Relaxed structures: Ga4AlN4As

Hydrostatic pressure was applied to Ga4AlN4As. The atoms and the lattice relaxed at each pressure.

Ga4AlN4As (I-4m2), relaxed in rev-vdW-DF2 (VASP):
{"group": "I-4m2", "cell": {"a": 3.343, "c": 23.722}, "sites": [["Al", "2a", 0, 0, 0], ["As", "2c", 0, 0.5, 0.25], ["Ga", "4e", 0, 0, 0.1789], ["Ga", "4e", 0, 0, 0.4129], ["N", "4f", 0, 0.5, 0.0411], ["N", "4f", 0, 0.5, 0.6331]]}

Ga4AlN4As (I-4m2), relaxed in r2SCAN-L (VASP):
{"group": "I-4m2", "cell": {"a": 3.341, "c": 23.46}, "sites": [["Al", "2a", 0, 0, 0], ["As", "2c", 0, 0.5, 0.25], ["Ga", "4e", 0, 0, 0.1794], ["Ga", "4e", 0, 0, 0.413], ["N", "4f", 0, 0.5, 0.0409], ["N", "4f", 0, 0.5, 0.6331]]}

Ga4AlN4As (I-4m2), relaxed in HSE12 (our DFT code):
{"group": "I-4m2", "cell": {"a": 3.342, "c": 23.085}, "sites": [["Al", "2a", 0, 0, 0], ["As", "2c", 0, 0.5, 0.25], ["Ga", "4e", 0, 0, 0.1801], ["Ga", "4e", 0, 0, 0.4126], ["N", "4f", 0, 0.5, 0.0415], ["N", "4f", 0, 0.5, 0.6332]]}

Ga4AlN4As (I-4m2), relaxed in LDA (CP2K):
{"group": "I-4m2", "cell": {"a": 3.306, "c": 23.381}, "sites": [["Al", "2a", 0, 0, 0], ["As", "2c", 0, 0.5, 0.25], ["Ga", "4e", 0, 0, 0.1793], ["Ga", "4e", 0, 0, 0.4128], ["N", "4f", 0, 0.5, 0.0412], ["N", "4f", 0, 0.5, 0.6333]]}

Ga4AlN4As (I-4m2), at 5 GPa, relaxed in r2SCAN (our DFT code):
{"group": "I-4m2", "cell": {"a": 3.307, "c": 23.072}, "sites": [["Al", "2a", 0, 0, 0], ["As", "2c", 0, 0.5, 0.25], ["Ga", "4e", 0, 0, 0.1797], ["Ga", "4e", 0, 0, 0.4125], ["N", "4f", 0, 0.5, 0.0414], ["N", "4f", 0, 0.5, 0.6334]]}

Ga4AlN4As (I-4m2), at 5 GPa, relaxed in PBEsol (our DFT code):
{"group": "I-4m2", "cell": {"a": 3.293, "c": 23.239}, "sites": [["Al", "2a", 0, 0, 0], ["As", "2c", 0, 0.5, 0.25], ["Ga", "4e", 0, 0, 0.179], ["Ga", "4e", 0, 0, 0.4126], ["N", "4f", 0, 0.5, 0.0415], ["N", "4f", 0, 0.5, 0.6333]]}

Ga4AlN4As (I-4m2), at 5 GPa, relaxed in r2SCAN-L (VASP):
{"group": "I-4m2", "cell": {"a": 3.31, "c": 23.168}, "sites": [["Al", "2a", 0, 0, 0], ["As", "2c", 0, 0.5, 0.25], ["Ga", "4e", 0, 0, 0.1795], ["Ga", "4e", 0, 0, 0.4129], ["N", "4f", 0, 0.5, 0.041], ["N", "4f", 0, 0.5, 0.6332]]}

Ga4AlN4As (I-4m2), at 5 GPa, relaxed in HSE06 (our DFT code):
{"group": "I-4m2", "cell": {"a": 3.315, "c": 22.948}, "sites": [["Al", "2a", 0, 0, 0], ["As", "2c", 0, 0.5, 0.25], ["Ga", "4e", 0, 0, 0.1797], ["Ga", "4e", 0, 0, 0.4128], ["N", "4f", 0, 0.5, 0.0414], ["N", "4f", 0, 0.5, 0.6331]]}

Ga4AlN4As (I-4m2), at 5 GPa, relaxed in HSE12 (our DFT code):
{"group": "I-4m2", "cell": {"a": 3.314, "c": 22.808}, "sites": [["Al", "2a", 0, 0, 0], ["As", "2c", 0, 0.5, 0.25], ["Ga", "4e", 0, 0, 0.1799], ["Ga", "4e", 0, 0, 0.4127], ["N", "4f", 0, 0.5, 0.0414], ["N", "4f", 0, 0.5, 0.6331]]}

Ga4AlN4As (I-4m2), at 5 GPa, relaxed in LDA (CP2K):
{"group": "I-4m2", "cell": {"a": 3.278, "c": 23.079}, "sites": [["Al", "2a", 0, 0, 0], ["As", "2c", 0, 0.5, 0.25], ["Ga", "4e", 0, 0, 0.1793], ["Ga", "4e", 0, 0, 0.4128], ["N", "4f", 0, 0.5, 0.0412], ["N", "4f", 0, 0.5, 0.6333]]}

Ga4AlN4As (I-4m2), at 10 GPa, relaxed in r2SCAN (our DFT code):
{"group": "I-4m2", "cell": {"a": 3.282, "c": 22.809}, "sites": [["Al", "2a", 0, 0, 0], ["As", "2c", 0, 0.5, 0.25], ["Ga", "4e", 0, 0, 0.1796], ["Ga", "4e", 0, 0, 0.4126], ["N", "4f", 0, 0.5, 0.0414], ["N", "4f", 0, 0.5, 0.6334]]}

Ga4AlN4As (I-4m2), at 10 GPa, relaxed in PBEsol (our DFT code):
{"group": "I-4m2", "cell": {"a": 3.266, "c": 22.974}, "sites": [["Al", "2a", 0, 0, 0], ["As", "2c", 0, 0.5, 0.25], ["Ga", "4e", 0, 0, 0.179], ["Ga", "4e", 0, 0, 0.4127], ["N", "4f", 0, 0.5, 0.0415], ["N", "4f", 0, 0.5, 0.6333]]}

Ga4AlN4As (I-4m2), at 10 GPa, relaxed in r2SCAN-L (VASP):
{"group": "I-4m2", "cell": {"a": 3.285, "c": 22.902}, "sites": [["Al", "2a", 0, 0, 0], ["As", "2c", 0, 0.5, 0.25], ["Ga", "4e", 0, 0, 0.1795], ["Ga", "4e", 0, 0, 0.4128], ["N", "4f", 0, 0.5, 0.041], ["N", "4f", 0, 0.5, 0.6332]]}

Ga4AlN4As (I-4m2), at 10 GPa, relaxed in HSE06 (our DFT code):
{"group": "I-4m2", "cell": {"a": 3.293, "c": 22.64}, "sites": [["Al", "2a", 0, 0, 0], ["As", "2c", 0, 0.5, 0.25], ["Ga", "4e", 0, 0, 0.1797], ["Ga", "4e", 0, 0, 0.4129], ["N", "4f", 0, 0.5, 0.0413], ["N", "4f", 0, 0.5, 0.633]]}

Ga4AlN4As (I-4m2), at 10 GPa, relaxed in HSE12 (our DFT code):
{"group": "I-4m2", "cell": {"a": 3.291, "c": 22.545}, "sites": [["Al", "2a", 0, 0, 0], ["As", "2c", 0, 0.5, 0.25], ["Ga", "4e", 0, 0, 0.1797], ["Ga", "4e", 0, 0, 0.4129], ["N", "4f", 0, 0.5, 0.0413], ["N", "4f", 0, 0.5, 0.6329]]}

Ga4AlN4As (I-4m2), at 10 GPa, relaxed in LDA (CP2K):
{"group": "I-4m2", "cell": {"a": 3.253, "c": 22.815}, "sites": [["Al", "2a", 0, 0, 0], ["As", "2c", 0, 0.5, 0.25], ["Ga", "4e", 0, 0, 0.1793], ["Ga", "4e", 0, 0, 0.4129], ["N", "4f", 0, 0.5, 0.0411], ["N", "4f", 0, 0.5, 0.6333]]}

Ga4AlN4As (I-4m2), at 20 GPa, relaxed in r2SCAN (our DFT code):
{"group": "I-4m2", "cell": {"a": 3.241, "c": 22.325}, "sites": [["Al", "2a", 0, 0, 0], ["As", "2c", 0, 0.5, 0.25], ["Ga", "4e", 0, 0, 0.1794], ["Ga", "4e", 0, 0, 0.4128], ["N", "4f", 0, 0.5, 0.0413], ["N", "4f", 0, 0.5, 0.6332]]}

Ga4AlN4As (I-4m2), at 20 GPa, relaxed in PBEsol (our DFT code):
{"group": "I-4m2", "cell": {"a": 3.226, "c": 22.455}, "sites": [["Al", "2a", 0, 0, 0], ["As", "2c", 0, 0.5, 0.25], ["Ga", "4e", 0, 0, 0.1789], ["Ga", "4e", 0, 0, 0.4128], ["N", "4f", 0, 0.5, 0.0413], ["N", "4f", 0, 0.5, 0.6332]]}

Ga4AlN4As (I-4m2), at 20 GPa, relaxed in rev-vdW-DF2 (VASP):
{"group": "I-4m2", "cell": {"a": 3.241, "c": 22.574}, "sites": [["Al", "2a", 0, 0, 0], ["As", "2c", 0, 0.5, 0.25], ["Ga", "4e", 0, 0, 0.179], ["Ga", "4e", 0, 0, 0.4129], ["N", "4f", 0, 0.5, 0.0411], ["N", "4f", 0, 0.5, 0.6331]]}

Ga4AlN4As (I-4m2), at 20 GPa, relaxed in r2SCAN-L (VASP):
{"group": "I-4m2", "cell": {"a": 3.243, "c": 22.413}, "sites": [["Al", "2a", 0, 0, 0], ["As", "2c", 0, 0.5, 0.25], ["Ga", "4e", 0, 0, 0.1792], ["Ga", "4e", 0, 0, 0.4131], ["N", "4f", 0, 0.5, 0.0408], ["N", "4f", 0, 0.5, 0.633]]}

Ga4AlN4As (I-4m2), at 20 GPa, relaxed in r2SCAN+SOC (our DFT code):
{"group": "I-4m2", "cell": {"a": 3.241, "c": 22.319}, "sites": [["Al", "2a", 0, 0, 0], ["As", "2c", 0, 0.5, 0.25], ["Ga", "4e", 0, 0, 0.1794], ["Ga", "4e", 0, 0, 0.4128], ["N", "4f", 0, 0.5, 0.0413], ["N", "4f", 0, 0.5, 0.6332]]}

Ga4AlN4As (I-4m2), at 20 GPa, relaxed in HSE06 (our DFT code):
{"group": "I-4m2", "cell": {"a": 3.255, "c": 22.131}, "sites": [["Al", "2a", 0, 0, 0], ["As", "2c", 0, 0.5, 0.25], ["Ga", "4e", 0, 0, 0.1793], ["Ga", "4e", 0, 0, 0.4131], ["N", "4f", 0, 0.5, 0.0411], ["N", "4f", 0, 0.5, 0.6327]]}

Ga4AlN4As (I-4m2), at 20 GPa, relaxed in HSE12 (our DFT code):
{"group": "I-4m2", "cell": {"a": 3.253, "c": 22.052}, "sites": [["Al", "2a", 0, 0, 0], ["As", "2c", 0, 0.5, 0.25], ["Ga", "4e", 0, 0, 0.1794], ["Ga", "4e", 0, 0, 0.4132], ["N", "4f", 0, 0.5, 0.0411], ["N", "4f", 0, 0.5, 0.6326]]}

Ga4AlN4As (I-4m2), at 20 GPa, relaxed in LDA (CP2K):
{"group": "I-4m2", "cell": {"a": 3.211, "c": 22.361}, "sites": [["Al", "2a", 0, 0, 0], ["As", "2c", 0, 0.5, 0.25], ["Ga", "4e", 0, 0, 0.1792], ["Ga", "4e", 0, 0, 0.413], ["N", "4f", 0, 0.5, 0.0409], ["N", "4f", 0, 0.5, 0.6332]]}
